Relaxed structures: InGaS3

In InGaS3, every S atom was replaced by O or Te. Each began in the structure of InGaS3, and the atoms and the lattice relaxed within its symmetry.

InGaS3 (Cmc21), relaxed in SCAN+rVV10 (VASP):
{"group": "Cmc2_1", "cell": {"a": 3.765, "b": 19.151, "c": 6.161}, "sites": [["Ga", "4a", 0, 0.3858, 0.9451], ["In", "4a", 0, 0.1665, 0.9994], ["S", "4a", 0, 0.064, 0.2956], ["S", "4a", 0, 0.2798, 0.7588], ["S", "4a", 0, 0.3974, 0.3055]]}

InGaO3 (Cmc21), relaxed in LDA (VASP):
{"group": "Cmc2_1", "cell": {"a": 3.261, "b": 14.331, "c": 5.096}, "sites": [["Ga", "4a", 0, 0.4134, 0.9477], ["In", "4a", 0, 0.1688, 0.9954], ["O", "4a", 0, 0.0577, 0.2985], ["O", "4a", 0, 0.2924, 0.7654], ["O", "4a", 0, 0.3933, 0.2974]]}

InGaO3 (Cmc21), relaxed in r2SCAN+D3(BJ)-ATM (our DFT code):
{"group": "Cmc2_1", "cell": {"a": 3.259, "b": 14.772, "c": 5.145}, "sites": [["Ga", "4a", 0, 0.4083, 0.9477], ["In", "4a", 0, 0.1701, 0.9962], ["O", "4a", 0, 0.061, 0.3011], ["O", "4a", 0, 0.2913, 0.7654], ["O", "4a", 0, 0.3883, 0.294]]}

InGaTe3 (Cmc21), relaxed in rVV10 (our DFT code):
{"group": "Cmc2_1", "cell": {"a": 4.342, "b": 21.752, "c": 7.088}, "sites": [["Ga", "4a", 0, 0.3851, 0.9424], ["In", "4a", 0, 0.1629, 0.0042], ["Te", "4a", 0, 0.0566, 0.293], ["Te", "4a", 0, 0.2769, 0.7543], ["Te", "4a", 0, 0.4044, 0.3105]]}

InGaTe3 (Cmc21), relaxed in LDA (VASP):
{"group": "Cmc2_1", "cell": {"a": 4.209, "b": 21.094, "c": 6.859}, "sites": [["Ga", "4a", 0, 0.3857, 0.9415], ["In", "4a", 0, 0.1629, 0.0058], ["Te", "4a", 0, 0.0555, 0.291], ["Te", "4a", 0, 0.2768, 0.754], ["Te", "4a", 0, 0.4049, 0.3121]]}

InGaTe3 (Cmc21), relaxed in r2SCAN+D3(BJ)-ATM (our DFT code):
{"group": "Cmc2_1", "cell": {"a": 4.237, "b": 21.965, "c": 6.972}, "sites": [["Ga", "4a", 0, 0.3807, 0.9416], ["In", "4a", 0, 0.1647, 0.0064], ["Te", "4a", 0, 0.0624, 0.2942], ["Te", "4a", 0, 0.2759, 0.7542], ["Te", "4a", 0, 0.3995, 0.308]]}

InGaTe3 (Cmc21), relaxed in SCAN+rVV10 (VASP):
{"group": "Cmc2_1", "cell": {"a": 4.241, "b": 21.782, "c": 6.947}, "sites": [["Ga", "4a", 0, 0.3823, 0.9428], ["In", "4a", 0, 0.164, 0.0041], ["Te", "4a", 0, 0.0608, 0.2932], ["Te", "4a", 0, 0.2765, 0.7541], ["Te", "4a", 0, 0.4014, 0.3102]]}

InGaTe3 (Cmc21), relaxed in HSE06+D3(BJ) (our DFT code):
{"group": "Cmc2_1", "cell": {"a": 4.188, "b": 21.082, "c": 6.856}, "sites": [["Ga", "4a", 0, 0.3836, 0.942], ["In", "4a", 0, 0.1627, 0.0062], ["Te", "4a", 0, 0.057, 0.2931], ["Te", "4a", 0, 0.2754, 0.7523], ["Te", "4a", 0, 0.4041, 0.3108]]}
